Relaxed structures: Sr2TiSnO6

In Sr2TiSnO6, every Ti atom was replaced by Mn, Zr or Hf. Each began in the structure of Sr2TiSnO6, and the atoms and the lattice relaxed within its symmetry.

Sr2HfSnO6 (I4/m), held on the lattice of Sr2TiSnO6, relaxed in PBEsol (GPAW):
{"group": "I4/m", "cell": {"a": 5.581, "c": 8.023}, "sites": [["Hf", "2b", 0, 0, 0.5], ["O", "4e", 0, 0, 0.2488], ["O", "8h", 0.1907, 0.3069, 0], ["Sn", "2a", 0, 0, 0], ["Sr", "4d", 0, 0.5, 0.25]]}
